Relaxed structures: Mo4S6TeSe

One point defect at a time was put into Mo4S6TeSe: Se-on-S antisite (site 4 of 6); Mo vacancy (site 4 of 4); S-on-Mo antisite (site 4 of 4). The perfect cell has 24 atoms. Its lattice was held, and the atoms relaxed.

Mo4S6TeSe (Cm), relaxed in r2SCAN+D3(BJ) (VASP):
{"group": "Cm", "cell": {"a": 25.969, "b": 3.227, "c": 5.582, "beta": 102.39}, "sites": [["Mo", "2a", 0.1319, 0.5, 0.2957], ["Mo", "2a", 0.1322, 0, 0.8021], ["Mo", "2a", 0.3719, 0.5, 0.872], ["Mo", "2a", 0.3721, 0, 0.3718], ["S", "2a", 0.1912, 0.5, 0.6904], ["S", "2a", 0.1923, 0, 0.1935], ["S", "2a", 0.3113, 0, 0.9781], ["S", "2a", 0.3114, 0.5, 0.4778], ["S", "2a", 0.4324, 0.5, 0.5997], ["S", "2a", 0.4326, 0, 0.098], ["Se", "2a", 0.0649, 0, 0.0649], ["Te", "2a", 0.0558, 0.5, 0.5559]]}

Mo4S6TeSe (Cm), relaxed in PBE+D3(BJ) (GPAW):
{"group": "Cm", "cell": {"a": 25.374, "b": 3.204, "c": 5.54, "beta": 102.6}, "sites": [["Mo", "2a", 0.1317, 0.5, 0.2955], ["Mo", "2a", 0.1321, 0, 0.8017], ["Mo", "2a", 0.3722, 0.5, 0.8725], ["Mo", "2a", 0.3725, 0, 0.3722], ["S", "2a", 0.193, 0.5, 0.692], ["S", "2a", 0.194, 0, 0.1952], ["S", "2a", 0.3097, 0, 0.9766], ["S", "2a", 0.3098, 0.5, 0.4761], ["S", "2a", 0.4348, 0.5, 0.6024], ["S", "2a", 0.435, 0, 0.1003], ["Se", "2a", 0.0622, 0, 0.0621], ["Te", "2a", 0.0533, 0.5, 0.5534]]}

Mo4S6TeSe (started in Cm), relaxed in LDA (SIESTA):
24
Lattice="3.1908 5.5178 0.0002 -3.1908 5.5178 0.0002 -1.5954 2.7593 12.3025" pbc="T T T"
S -0.001 3.685 1.615
S -1.596 6.432 1.61
S 1.595 6.432 1.61
S -0.001 9.203 1.615
Mo -3.192 5.521 3.156
Mo -0.001 5.521 3.156
Mo -1.596 8.276 3.15
Mo 1.595 8.276 3.15
S -0.001 3.677 4.697
S -1.596 6.44 4.701
S 1.595 6.44 4.701
S -0.001 9.195 4.697
S -1.595 2.765 7.507
S 0.001 5.513 7.53
S -1.595 8.283 7.507
S 0.001 11.031 7.53
Mo -1.595 6.451 9.033
Mo -3.19 9.182 9.042
Mo 0.001 9.182 9.042
Mo -1.595 11.969 9.033
Se -1.595 2.757 10.773
Se -1.595 8.275 10.773
Te -3.19 5.517 11.002
Te 0.001 5.517 11.002

A neutral Se-on-S antisite (site 4 of 6) in Mo4S6TeSe (Cm), 24-atom cell, relaxed in r2SCAN+D3(BJ) (VASP):
24
Lattice="3.2274 5.5825 -0.0012 -3.2274 5.5825 -0.0012 -1.6137 2.7885 12.6817" pbc="T T T"
S 0 3.727 1.683
S -1.611 6.503 1.678
S 1.611 6.503 1.678
S 0 9.306 1.712
Mo -1.6 2.78 3.217
Mo -3.227 5.598 3.221
Mo 0 5.581 3.222
Mo -1.628 8.362 3.216
S 0 3.718 4.755
S -1.614 6.512 4.757
S 1.614 6.512 4.757
Se 0 9.301 4.913
S -1.611 2.796 7.818
S -3.227 5.58 7.846
S 0 5.577 7.842
S -1.617 8.378 7.816
Mo -1.613 6.529 9.34
Mo -3.228 9.289 9.347
Mo 0 9.287 9.345
Mo -1.615 12.111 9.338
Se -1.614 2.79 11.049
Se -1.613 8.373 11.047
Te -3.228 5.582 11.278
Te 0 5.582 11.28

A neutral Se-on-S antisite (site 4 of 6) in Mo4S6TeSe (Cm), 24-atom cell, relaxed in PBE+D3(BJ) (GPAW):
24
Lattice="3.2036 5.5403 -0.0006 -3.2036 5.5403 -0.0006 -1.6018 2.7689 12.3813" pbc="T T T"
S 0 3.702 1.587
S -1.599 6.453 1.581
S 1.599 6.453 1.581
S 0 9.238 1.614
Mo -1.588 2.76 3.131
Mo 0 5.541 3.139
Mo -3.203 5.556 3.136
Mo -1.615 8.3 3.13
S 0 3.69 4.684
S -1.602 6.464 4.687
S 1.602 6.464 4.687
Se 0 9.231 4.843
S -1.598 2.775 7.591
S 0 5.535 7.611
S -1.605 8.315 7.591
S 0 11.079 7.615
Mo -1.6 6.479 9.122
Mo -3.204 9.22 9.132
Mo 0 9.218 9.13
Mo -1.603 12.019 9.12
Se -1.602 2.769 10.853
Se -1.601 8.31 10.852
Te -3.204 5.541 11.072
Te 0.001 5.541 11.075

A neutral Se-on-S antisite (site 4 of 6) in Mo4S6TeSe (Cm), 24-atom cell, relaxed in LDA (SIESTA):
24
Lattice="3.1908 5.5178 0.0002 -3.1908 5.5178 0.0002 -1.5954 2.7593 12.3025" pbc="T T T"
S 0 3.687 1.581
S -1.593 6.428 1.575
S 1.593 6.428 1.576
S 0 9.201 1.612
Mo -1.58 2.747 3.118
Mo -3.191 5.537 3.124
Mo 0 5.519 3.128
Mo -1.611 8.265 3.118
S 0 3.674 4.666
S -1.597 6.439 4.669
S 1.597 6.439 4.67
Se 0 9.194 4.841
S -1.591 2.765 7.525
S -3.191 5.519 7.548
S 0 5.515 7.542
S -1.6 8.282 7.525
Mo -1.593 6.452 9.048
Mo -1.597 11.97 9.048
Mo -3.191 9.186 9.058
Mo 0 9.184 9.055
Se -1.596 2.759 10.787
Se -1.595 8.277 10.787
Te -3.192 5.519 11.015
Te 0.001 5.52 11.018

A neutral Mo vacancy (site 4 of 4) in Mo4S6TeSe (Cm), 24-atom cell, relaxed in r2SCAN+D3(BJ) (VASP):
23
Lattice="3.2274 5.5825 -0.0012 -3.2274 5.5825 -0.0012 -1.6137 2.7885 12.6817" pbc="T T T"
S 0.025 3.714 1.735
S -1.593 6.503 1.725
S 1.632 6.502 1.725
S 0.024 9.302 1.723
Mo -1.592 2.783 3.264
Mo -3.206 5.578 3.263
Mo 0.021 5.577 3.266
Mo -1.588 8.366 3.26
S 0.027 3.711 4.802
S -1.593 6.511 4.803
S 1.635 6.506 4.8
S 0.021 9.298 4.796
S -1.497 2.764 7.698
S -3.177 5.646 7.801
S 0.054 5.555 7.804
S -1.347 8.535 8.144
Mo -1.633 6.531 9.188
Mo -3.299 9.192 9.254
Mo -1.621 12.175 9.265
Se 1.28 8.525 10.87
Te 0.018 5.547 11.175
Te -3.209 5.641 11.244
Se -1.974 8.11 11.211

A neutral Mo vacancy (site 4 of 4) in Mo4S6TeSe (Cm), 24-atom cell, relaxed in PBE+D3(BJ) (GPAW):
23
Lattice="3.2036 5.5403 -0.0006 -3.2036 5.5403 -0.0006 -1.6018 2.7689 12.3813" pbc="T T T"
S 0.008 3.683 1.624
S 1.609 6.445 1.621
S -1.595 6.455 1.619
S 0.016 9.23 1.612
Mo -1.591 2.758 3.167
Mo -3.193 5.533 3.17
Mo 0.007 5.53 3.17
Mo -1.588 8.304 3.164
S 0.015 3.68 4.72
S -1.591 6.462 4.719
S 1.61 6.453 4.717
S 0.011 9.223 4.715
S -1.45 2.804 7.543
S -3.174 5.694 7.52
S 0.022 5.578 7.579
S -1.249 8.524 7.954
Mo -1.664 6.526 9.004
Mo -3.173 9.201 9.054
Mo -1.616 12.059 9.065
Se 1.446 8.385 10.736
Te -0.062 10.795 10.911
Te -0.041 5.574 10.999
Se -1.98 8.081 11.062

A neutral Mo vacancy (site 4 of 4) in Mo4S6TeSe (Cm), 24-atom cell, relaxed in LDA (SIESTA):
23
Lattice="3.1908 5.5178 0.0002 -3.1908 5.5178 0.0002 -1.5954 2.7593 12.3025" pbc="T T T"
S 0.003 3.67 1.615
S -1.592 6.431 1.612
S 1.599 6.421 1.615
S 0.012 9.194 1.607
Mo -1.589 2.748 3.154
Mo -3.184 5.512 3.158
Mo 0.003 5.51 3.156
Mo -1.586 8.272 3.151
S 0.01 3.668 4.7
S -1.588 6.437 4.7
S 1.6 6.429 4.7
S 0.007 9.188 4.696
S -3.157 5.681 7.445
S -1.446 2.797 7.482
S 0.019 5.558 7.517
S -1.235 8.493 7.892
Mo -1.66 6.508 8.935
Mo -3.15 9.165 8.979
Mo -1.601 12.005 8.989
Se 1.461 8.33 10.673
Te -0.076 10.724 10.847
Te -0.044 5.551 10.942
Se -1.951 8.067 11.01

A neutral S-on-Mo antisite (site 4 of 4) in Mo4S6TeSe (Cm), 24-atom cell, relaxed in r2SCAN+D3(BJ) (VASP):
24
Lattice="3.2274 5.5825 -0.0012 -3.2274 5.5825 -0.0012 -1.6137 2.7885 12.6817" pbc="T T T"
S -1.614 6.493 1.738
S 1.615 6.499 1.737
S 0.009 3.709 1.751
S -0.007 9.294 1.752
Mo 0.002 5.57 3.276
Mo -1.613 8.355 3.283
Mo 1.615 8.36 3.276
Mo -0.001 11.154 3.279
S 0 3.709 4.814
S -1.61 6.495 4.814
S 1.612 6.501 4.812
S 0.001 9.291 4.815
S -1.573 2.745 7.77
S -3.227 5.694 7.761
S -1.656 8.325 7.767
S 0.004 5.511 7.907
S -0.005 9.389 8.571
Mo -1.565 6.512 9.359
Mo -3.229 9.21 9.395
Mo -1.658 12.102 9.362
Se -1.569 8.336 11.098
Se 1.549 8.354 11.093
Te 0.003 5.501 11.285
Te -3.223 5.914 11.435

A neutral S-on-Mo antisite (site 4 of 4) in Mo4S6TeSe (Cm), 24-atom cell, relaxed in PBE+D3(BJ) (GPAW):
24
Lattice="3.2036 5.5403 -0.0006 -3.2036 5.5403 -0.0006 -1.6018 2.7689 12.3813" pbc="T T T"
S 0.011 3.682 1.65
S -1.602 6.441 1.635
S 1.604 6.45 1.637
S -0.008 9.226 1.652
Mo 0.003 5.528 3.187
Mo -1.601 8.291 3.195
Mo 1.604 8.298 3.188
Mo -0.001 11.071 3.192
S 0.001 3.681 4.738
S -1.597 6.445 4.738
S 1.599 6.453 4.737
S 0.001 9.22 4.739
S -3.203 5.683 7.52
S -1.552 2.722 7.555
S -1.65 8.257 7.55
S 0.005 5.468 7.674
S -0.011 9.36 8.416
Mo -1.559 6.458 9.141
Mo -1.639 12.007 9.145
Mo -3.203 9.14 9.179
Se -1.544 8.276 10.902
Se 1.517 8.304 10.889
Te 0.006 5.454 11.085
Te -3.198 5.822 11.215

A neutral S-on-Mo antisite (site 4 of 4) in Mo4S6TeSe (Cm), 24-atom cell, relaxed in LDA (SIESTA):
24
Lattice="3.1908 5.5178 0.0002 -3.1908 5.5178 0.0002 -1.5954 2.7593 12.3025" pbc="T T T"
S 0.009 3.67 1.648
S -1.596 6.417 1.635
S 1.597 6.425 1.637
S -0.008 9.19 1.652
Mo 0.002 5.507 3.18
Mo -1.596 8.259 3.188
Mo 1.597 8.266 3.181
Mo -0.001 11.028 3.186
S 0 3.667 4.725
S -1.591 6.421 4.725
S 1.592 6.429 4.724
S 0.001 9.184 4.727
S -3.19 5.679 7.433
S -1.544 2.705 7.487
S -1.645 8.219 7.483
S 0.002 5.443 7.604
S -0.011 9.357 8.381
Mo -1.558 6.43 9.064
Mo -3.189 9.099 9.098
Mo -1.63 11.95 9.066
Se -1.517 8.261 10.82
Se 1.508 8.27 10.813
Te 0.003 5.426 11.027
Te -3.189 5.755 11.151
